Relaxed structures: Mg2SiO4

In Mg2SiO4, one Si atom in 10 was replaced by Cd or Pt. All runs used one cell of 70 atoms, in which the atoms and the lattice relaxed.

Mg2SiO4 (Cmc21), relaxed in r2SCAN+SOC:
{"group": "Cmc2_1", "cell": {"a": 2.764, "b": 9.376, "c": 9.365}, "sites": [["Mg", "4a", 0, 0.1091, 0.5002], ["Mg", "4a", 0, 0.3613, 0.3312], ["O", "4a", 0, 0.0061, 0.2472], ["O", "4a", 0, 0.2477, 0.1393], ["O", "4a", 0, 0.2946, 0.8583], ["O", "4a", 0, 0.4548, 0.5226], ["Si", "4a", 0, 0.373, 0.6859]]}

Cd substituting for Si in Mg2SiO4 (Cmc21), 1 in 10, relaxed in r2SCAN:
70
Lattice="-7.0199 4.7414 0.0119 -7.0199 -4.7414 -0.0119 0 0.0241 9.3879" pbc="T T T"
Mg -8.392 1.009 0.012
Mg -2.84 1.009 0.012
O -12.636 -0.233 0.063
Mg -5.616 0.876 0.278
O -8.43 -2.787 1.314
O -9.822 1.954 1.326
O -5.616 -2.771 1.352
O -6.997 1.976 1.362
O -4.235 1.976 1.362
Mg -9.837 -1.304 1.551
Mg -7.035 -1.328 1.602
Mg -4.197 -1.328 1.602
Mg -8.415 3.437 1.563
Mg -5.616 3.448 1.724
O -8.417 0.07 2.339
O -5.616 0.069 2.319
O -2.815 0.07 2.339
O -7.032 -4.668 2.397
O -11.22 0.074 2.409
Si -8.428 -3.528 2.925
Si -9.824 1.214 2.937
Si -5.616 -3.52 2.956
Si -7.049 1.215 2.961
Si -4.183 1.215 2.961
O -9.824 -2.407 3.35
O -7.027 -2.4 3.374
O -4.205 -2.4 3.374
O -8.428 2.334 3.361
O -5.616 2.308 3.416
O -12.636 0.445 4.501
O -7.021 0.415 4.457
O -4.211 0.415 4.457
O -9.79 0.454 4.461
O -1.441 0.454 4.461
Mg -8.409 -1.015 4.685
Mg -5.616 -1.001 4.742
Mg -2.822 -1.015 4.685
Mg -11.189 -0.925 4.812
Mg -7.063 3.817 4.824
O -5.616 2.659 5.847
O -9.778 -1.937 5.963
O -6.988 -1.928 5.994
O -4.244 -1.928 5.994
O -8.474 2.805 5.975
Mg -8.43 -3.364 6.245
Mg -5.616 -3.42 6.298
Mg -7.071 1.312 6.27
Mg -4.161 1.312 6.27
Mg -9.822 1.377 6.257
O -8.377 -0.076 7.021
O -2.855 -0.076 7.021
O -11.036 -0.002 6.955
O -5.616 -0.047 7.048
O -0.196 -0.002 6.955
Si -9.742 -1.175 7.607
Si -6.992 -1.178 7.622
Si -4.24 -1.178 7.622
Si -8.51 3.567 7.619
Cd -5.616 3.458 7.781
O -8.317 -2.291 8.049
O -5.616 -2.322 8.066
O -7.393 2.278 8.1
O -3.839 2.278 8.1
O -9.935 2.45 8.061
O -9.801 -0.375 9.145
O -1.431 -0.375 9.145
O -7.004 -0.422 9.181
O -4.228 -0.422 9.181
Mg -7.085 -3.61 9.333
Mg -11.167 1.131 9.345

Cd substituting for Si in Mg2SiO4 (Cmc21), 1 in 10, relaxed in PBEsol:
70
Lattice="-7.037 4.7553 0.0108 -7.037 -4.7553 -0.0108 0 0.0221 9.3955" pbc="T T T"
Mg -8.415 1.01 0.009
Mg -2.844 1.01 0.009
O -12.667 -0.235 0.063
Mg -5.63 0.889 0.256
O -8.45 -2.797 1.313
O -9.846 1.958 1.324
O -5.63 -2.781 1.351
O -7.014 1.98 1.36
O -4.245 1.98 1.36
Mg -9.861 -1.31 1.552
Mg -7.051 -1.332 1.602
Mg -4.209 -1.332 1.602
Mg -8.435 3.445 1.563
Mg -5.63 3.457 1.721
O -8.438 0.069 2.342
O -5.63 0.07 2.324
O -2.822 0.069 2.342
O -7.049 -4.683 2.402
O -11.247 0.073 2.413
Si -8.45 -3.539 2.928
Si -9.846 1.217 2.939
Si -5.63 -3.532 2.959
Si -7.064 1.215 2.962
Si -4.195 1.215 2.962
O -9.848 -2.412 3.355
O -7.043 -2.405 3.38
O -4.216 -2.405 3.38
O -8.448 2.344 3.366
O -5.63 2.316 3.422
O -12.667 0.445 4.508
O -7.038 0.414 4.465
O -4.221 0.414 4.465
O -9.814 0.454 4.468
O -1.445 0.454 4.468
Mg -8.431 -1.017 4.689
Mg -5.63 -1.007 4.738
Mg -2.828 -1.017 4.689
Mg -11.218 -0.93 4.812
Mg -7.078 3.825 4.822
O -5.63 2.668 5.843
O -9.803 -1.941 5.967
O -7.005 -1.935 5.998
O -4.254 -1.935 5.998
O -8.493 2.814 5.978
Mg -8.452 -3.375 6.253
Mg -5.63 -3.435 6.307
Mg -7.083 1.317 6.276
Mg -4.176 1.317 6.276
Mg -9.844 1.38 6.263
O -8.397 -0.076 7.027
O -2.862 -0.076 7.027
O -11.063 -0.003 6.963
O -0.196 -0.003 6.963
O -5.63 -0.046 7.057
Si -9.77 -1.18 7.614
Si -7.01 -1.182 7.629
Si -4.25 -1.182 7.629
Si -8.527 3.575 7.625
Cd -5.63 3.468 7.784
O -8.34 -2.302 8.059
O -5.63 -2.332 8.077
O -7.406 2.279 8.108
O -3.853 2.279 8.108
O -9.956 2.454 8.07
O -9.826 -0.379 9.156
O -7.021 -0.424 9.191
O -4.238 -0.424 9.191
O -1.434 -0.379 9.156
Mg -7.099 -3.629 9.339
Mg -11.198 1.126 9.35

Cd substituting for Si in Mg2SiO4 (Cmc21), 1 in 10, relaxed in r2SCAN+SOC:
70
Lattice="-7.02 4.7412 0.0112 -7.02 -4.7412 -0.0112 0 0.0228 9.3886" pbc="T T T"
Mg -8.392 1.009 0.012
Mg -2.84 1.009 0.012
O -12.636 -0.235 0.062
Mg -5.616 0.876 0.278
O -8.43 -2.787 1.315
O -9.822 1.954 1.326
O -5.616 -2.772 1.351
O -6.998 1.976 1.361
O -4.234 1.976 1.361
Mg -9.837 -1.304 1.552
Mg -7.035 -1.328 1.603
Mg -4.198 -1.328 1.603
Mg -8.415 3.437 1.563
Mg -5.616 3.447 1.723
O -8.416 0.07 2.34
O -5.616 0.068 2.319
O -2.816 0.07 2.34
O -7.032 -4.668 2.397
O -11.22 0.073 2.408
Si -8.428 -3.527 2.926
Si -9.824 1.214 2.937
Si -5.616 -3.52 2.957
Si -7.049 1.215 2.961
Si -4.183 1.215 2.961
O -9.824 -2.406 3.35
O -7.026 -2.4 3.374
O -4.206 -2.4 3.374
O -8.428 2.335 3.361
O -5.616 2.308 3.415
O -12.636 0.443 4.5
O -7.021 0.416 4.458
O -4.211 0.416 4.458
O -9.791 0.454 4.461
O -1.441 0.454 4.461
Mg -8.41 -1.015 4.687
Mg -5.616 -0.999 4.743
Mg -2.823 -1.015 4.687
Mg -11.189 -0.927 4.811
Mg -7.063 3.814 4.823
O -5.616 2.656 5.848
O -9.778 -1.938 5.964
O -6.988 -1.929 5.995
O -4.244 -1.929 5.995
O -8.474 2.803 5.975
Mg -8.43 -3.366 6.246
Mg -5.616 -3.421 6.297
Mg -7.07 1.309 6.274
Mg -4.162 1.309 6.274
Mg -9.822 1.376 6.258
O -8.378 -0.077 7.022
O -2.854 -0.077 7.022
O -11.037 -0.003 6.955
O -5.616 -0.049 7.049
O -0.195 -0.003 6.955
Si -9.742 -1.176 7.608
Si -6.992 -1.18 7.623
Si -4.24 -1.18 7.623
Si -8.51 3.565 7.619
Cd -5.616 3.459 7.778
O -8.318 -2.293 8.049
O -5.616 -2.324 8.066
O -7.392 2.277 8.101
O -3.84 2.277 8.101
O -9.934 2.449 8.061
O -9.801 -0.376 9.145
O -1.431 -0.376 9.145
O -7.004 -0.424 9.182
O -4.228 -0.424 9.182
Mg -7.085 -3.612 9.336
Mg -11.167 1.13 9.347

Cd substituting for Si in Mg2SiO4 (Cmc21), 1 in 10, relaxed in HSE06:
70
Lattice="-7.0056 4.7369 0.0078 -7.0056 -4.7369 -0.0078 0 0.016 9.3762" pbc="T T T"
O -12.61 -0.264 0.033
Mg -8.37 1.007 0.012
Mg -2.839 1.007 0.012
Mg -5.604 0.863 0.293
O -8.416 -2.789 1.317
O -5.604 -2.784 1.342
O -9.798 1.948 1.324
O -6.984 1.966 1.359
O -4.225 1.966 1.359
Mg -9.816 -1.308 1.55
Mg -7.02 -1.336 1.605
Mg -4.189 -1.336 1.605
Mg -8.398 3.429 1.557
Mg -5.604 3.43 1.722
O -8.397 0.069 2.343
O -5.604 0.07 2.323
O -2.812 0.069 2.343
O -7.017 -4.668 2.39
O -11.197 0.069 2.397
Si -8.411 -3.529 2.923
Si -5.604 -3.522 2.948
Si -9.804 1.208 2.931
Si -7.032 1.212 2.958
Si -4.177 1.212 2.958
O -9.806 -2.408 3.348
O -7.011 -2.41 3.368
O -4.198 -2.41 3.368
O -8.408 2.328 3.355
O -5.604 2.306 3.42
O -12.61 0.431 4.488
O -9.771 0.449 4.454
O -7.006 0.417 4.457
O -4.203 0.417 4.457
O -1.438 0.449 4.454
Mg -8.39 -1.009 4.687
Mg -5.604 -0.992 4.746
Mg -2.819 -1.009 4.687
Mg -11.159 -0.933 4.775
Mg -7.055 3.804 4.783
O -5.604 2.658 5.872
O -9.762 -1.934 5.96
O -6.975 -1.925 5.988
O -4.234 -1.925 5.988
O -8.453 2.802 5.967
Mg -8.408 -3.361 6.236
Mg -9.806 1.376 6.243
Mg -5.604 -3.41 6.277
Mg -7.065 1.301 6.272
Mg -4.144 1.301 6.272
O -8.36 -0.08 7.019
O -5.604 -0.054 7.043
O -2.848 -0.08 7.019
O -11.017 -0.005 6.953
O -0.192 -0.005 6.953
Si -9.716 -1.175 7.598
Si -6.976 -1.186 7.614
Si -4.233 -1.186 7.614
Si -8.498 3.562 7.606
Cd -5.604 3.464 7.742
O -8.305 -2.291 8.039
O -9.91 2.446 8.047
O -5.604 -2.326 8.05
O -7.363 2.285 8.087
O -3.846 2.285 8.087
O -9.781 -0.38 9.134
O -1.428 -0.38 9.134
O -6.989 -0.434 9.171
O -4.22 -0.434 9.171
Mg -7.072 -3.618 9.334
Mg -11.143 1.119 9.342

Pt substituting for Si in Mg2SiO4 (Cmc21), 1 in 10, relaxed in r2SCAN:
70
Lattice="-6.9693 4.7052 0.0199 -6.9693 -4.7052 -0.0199 0 0.0395 9.4244" pbc="T T T"
Mg -6.999 -3.642 0.007
Mg -8.345 1.016 0.023
Mg -2.806 1.016 0.023
Mg -11.121 1.063 0.026
Mg -5.575 0.955 0.135
O -8.365 -2.765 1.334
O -6.97 1.943 1.338
O -4.181 1.943 1.338
O -5.575 -2.745 1.368
O -9.756 1.94 1.354
Mg -9.761 -1.294 1.572
Mg -6.974 -1.305 1.606
Mg -4.176 -1.305 1.606
Mg -8.36 3.411 1.592
Mg -5.575 3.409 1.66
O -5.575 0.07 2.342
O -6.981 -4.64 2.414
O -11.14 0.065 2.434
O -8.361 0.068 2.376
O -2.79 0.068 2.376
Si -8.368 -3.498 2.951
Si -5.575 -3.485 2.968
Si -9.752 1.208 2.97
Si -6.971 1.204 2.954
Si -4.18 1.204 2.954
O -9.773 -2.368 3.371
O -6.982 -2.364 3.401
O -4.169 -2.364 3.401
O -8.347 2.337 3.391
O -5.575 2.316 3.372
O -12.545 0.446 4.523
O -6.963 0.426 4.474
O -4.188 0.426 4.474
O -9.733 0.452 4.502
O -1.418 0.452 4.502
Mg -11.127 -1 4.65
Mg -8.35 -1.001 4.703
Mg -5.575 -1.005 4.729
Mg -2.801 -1.001 4.703
Mg -6.993 3.705 4.669
O -5.575 2.682 5.864
O -9.727 -1.896 6.014
O -6.952 -1.904 6.04
O -4.199 -1.904 6.04
O -8.393 2.809 6.034
Mg -5.575 -3.375 6.301
Mg -8.371 -3.347 6.269
Mg -6.993 1.324 6.274
Mg -4.158 1.324 6.274
Mg -9.749 1.358 6.289
O -11.024 0.003 7.09
O -8.336 -0.035 7.08
O -5.575 -0.026 7.092
O -2.815 -0.035 7.08
O -0.126 0.003 7.09
Si -9.674 -1.156 7.66
Si -6.945 -1.16 7.665
Si -4.206 -1.16 7.665
Si -8.447 3.549 7.68
Pt -5.575 3.523 7.686
O -8.315 -2.282 8.094
O -5.575 -2.297 8.101
O -7.163 2.344 8.12
O -3.988 2.344 8.12
O -9.805 2.423 8.113
O -9.728 -0.376 9.204
O -6.96 -0.401 9.212
O -4.191 -0.401 9.212
O -1.423 -0.376 9.204
O -12.545 -0.255 9.409

Pt substituting for Si in Mg2SiO4 (Cmc21), 1 in 10, relaxed in PBEsol:
70
Lattice="-6.9873 4.7177 0.0191 -6.9873 -4.7177 -0.0191 0 0.038 9.4345" pbc="T T T"
Mg -7.016 -3.657 0.005
Mg -8.368 1.015 0.023
Mg -2.812 1.015 0.023
Mg -11.15 1.061 0.024
Mg -5.59 0.966 0.113
O -8.386 -2.776 1.333
O -6.987 1.945 1.336
O -4.192 1.945 1.336
O -5.59 -2.756 1.366
O -9.781 1.942 1.352
Mg -9.786 -1.3 1.573
Mg -6.991 -1.31 1.605
Mg -4.188 -1.31 1.605
Mg -8.381 3.418 1.592
Mg -5.59 3.415 1.659
O -6.998 -4.655 2.419
O -11.169 0.062 2.438
O -8.384 0.065 2.38
O -5.59 0.066 2.351
O -2.796 0.065 2.38
Si -8.39 -3.508 2.954
Si -5.59 -3.497 2.971
Si -9.777 1.21 2.974
Si -6.988 1.205 2.957
Si -4.191 1.205 2.957
O -9.797 -2.373 3.377
O -7 -2.368 3.406
O -4.18 -2.368 3.406
O -8.37 2.345 3.396
O -5.59 2.324 3.379
O -12.577 0.448 4.532
O -6.982 0.426 4.483
O -4.198 0.426 4.483
O -9.759 0.452 4.511
O -1.421 0.452 4.511
Mg -11.157 -1 4.658
Mg -8.373 -1.004 4.704
Mg -5.59 -1.009 4.726
Mg -2.807 -1.004 4.704
Mg -7.01 3.718 4.677
O -5.59 2.694 5.869
O -9.753 -1.899 6.019
O -6.971 -1.907 6.045
O -4.209 -1.907 6.045
O -8.414 2.819 6.038
Mg -8.393 -3.356 6.277
Mg -5.59 -3.383 6.31
Mg -7.009 1.329 6.279
Mg -4.17 1.329 6.279
Mg -9.774 1.362 6.296
O -11.057 0.001 7.102
O -8.358 -0.033 7.091
O -5.59 -0.023 7.104
O -2.821 -0.033 7.091
O -0.122 0.001 7.102
Si -9.7 -1.16 7.669
Si -6.963 -1.163 7.674
Si -4.216 -1.163 7.674
Pt -5.59 3.533 7.691
Si -8.467 3.558 7.688
O -8.339 -2.293 8.105
O -5.59 -2.306 8.112
O -9.828 2.424 8.124
O -7.172 2.351 8.127
O -4.008 2.351 8.127
O -9.754 -0.38 9.218
O -6.978 -0.402 9.225
O -4.201 -0.402 9.225
O -1.426 -0.38 9.218
O -12.577 -0.261 9.414

Pt substituting for Si in Mg2SiO4 (Cmc21), 1 in 10, relaxed in r2SCAN+SOC:
70
Lattice="-6.9698 4.7056 0.0199 -6.9698 -4.7056 -0.0199 0 0.0396 9.4246" pbc="T T T"
Mg -7 -3.643 0.008
Mg -8.345 1.017 0.021
Mg -2.807 1.017 0.021
Mg -11.122 1.063 0.028
Mg -5.576 0.953 0.14
O -8.365 -2.765 1.334
O -6.97 1.944 1.338
O -4.181 1.944 1.338
O -5.576 -2.744 1.368
O -9.756 1.941 1.354
Mg -9.761 -1.294 1.571
Mg -6.975 -1.305 1.606
Mg -4.176 -1.305 1.606
Mg -8.361 3.412 1.591
Mg -5.576 3.41 1.661
O -5.576 0.07 2.341
O -6.981 -4.64 2.414
O -11.14 0.065 2.434
O -8.362 0.068 2.376
O -2.79 0.068 2.376
Si -8.369 -3.498 2.95
Si -5.576 -3.485 2.968
Si -9.753 1.208 2.97
Si -6.972 1.205 2.954
Si -4.18 1.205 2.954
O -9.773 -2.368 3.371
O -6.982 -2.364 3.401
O -4.17 -2.364 3.401
O -8.348 2.338 3.391
O -5.576 2.317 3.372
O -12.546 0.446 4.523
O -6.963 0.426 4.474
O -4.188 0.426 4.474
O -9.734 0.452 4.502
O -1.418 0.452 4.502
Mg -11.128 -1 4.651
Mg -8.351 -1.001 4.703
Mg -5.576 -1.004 4.73
Mg -2.801 -1.001 4.703
Mg -6.994 3.706 4.671
O -5.576 2.682 5.866
O -9.728 -1.896 6.014
O -6.953 -1.904 6.04
O -4.199 -1.904 6.04
O -8.394 2.809 6.034
Mg -5.576 -3.375 6.3
Mg -8.372 -3.348 6.269
Mg -6.993 1.324 6.275
Mg -4.158 1.324 6.275
Mg -9.75 1.358 6.289
O -11.025 0.003 7.088
O -8.337 -0.035 7.08
O -5.576 -0.027 7.092
O -2.815 -0.035 7.08
O -0.126 0.003 7.088
Si -9.674 -1.156 7.66
Si -6.945 -1.16 7.665
Si -4.207 -1.16 7.665
Si -8.448 3.549 7.68
Pt -5.576 3.523 7.688
O -8.315 -2.282 8.094
O -5.576 -2.297 8.101
O -7.165 2.344 8.121
O -3.986 2.344 8.121
O -9.807 2.424 8.114
O -9.729 -0.375 9.204
O -6.961 -0.401 9.212
O -4.191 -0.401 9.212
O -1.423 -0.375 9.204
O -12.546 -0.255 9.409

Pt substituting for Si in Mg2SiO4 (Cmc21), 1 in 10, relaxed in HSE06:
70
Lattice="-6.9545 4.7053 0.0197 -6.9545 -4.7053 -0.0197 0 0.0391 9.4134" pbc="T T T"
Mg -6.983 -3.651 0.019
Mg -8.325 1.016 0.016
Mg -2.802 1.016 0.016
Mg -11.098 1.054 0.038
Mg -5.564 0.939 0.162
O -8.348 -2.768 1.333
O -6.956 1.94 1.337
O -4.171 1.94 1.337
O -5.564 -2.748 1.367
O -9.734 1.937 1.353
Mg -9.739 -1.297 1.569
Mg -6.961 -1.31 1.605
Mg -4.166 -1.31 1.605
Mg -8.343 3.408 1.589
Mg -5.564 3.406 1.655
O -5.564 0.072 2.335
O -6.966 -4.638 2.408
O -11.116 0.067 2.428
O -8.343 0.069 2.375
O -2.784 0.069 2.375
Si -8.351 -3.5 2.945
Si -6.958 1.203 2.949
Si -4.169 1.203 2.949
Si -5.564 -3.487 2.963
Si -9.731 1.205 2.965
O -9.752 -2.375 3.365
O -6.967 -2.372 3.394
O -4.16 -2.372 3.394
O -8.33 2.33 3.385
O -5.564 2.309 3.364
O -12.518 0.444 4.515
O -6.948 0.426 4.468
O -4.18 0.426 4.468
O -9.713 0.45 4.495
O -1.414 0.45 4.495
Mg -11.104 -0.997 4.65
Mg -8.333 -0.996 4.704
Mg -5.564 -0.996 4.736
Mg -2.795 -0.996 4.704
Mg -6.978 3.708 4.67
O -5.564 2.688 5.868
O -9.706 -1.894 6.008
O -6.938 -1.901 6.033
O -4.189 -1.901 6.033
O -8.376 2.812 6.028
Mg -5.564 -3.368 6.29
Mg -8.351 -3.346 6.263
Mg -6.978 1.328 6.267
Mg -4.149 1.328 6.267
Mg -9.73 1.36 6.282
O -11.006 -0.002 7.08
O -8.317 -0.036 7.072
O -5.564 -0.031 7.081
O -2.81 -0.036 7.072
O -0.121 -0.002 7.08
Si -9.655 -1.154 7.649
Si -6.93 -1.159 7.655
Si -4.197 -1.159 7.655
Pt -5.564 3.528 7.673
Si -8.427 3.551 7.669
O -8.298 -2.275 8.082
O -5.564 -2.29 8.088
O -9.783 2.43 8.101
O -7.14 2.358 8.107
O -3.988 2.358 8.107
O -9.707 -0.374 9.191
O -6.946 -0.401 9.2
O -4.182 -0.401 9.2
O -1.42 -0.374 9.191
O -12.518 -0.262 9.388
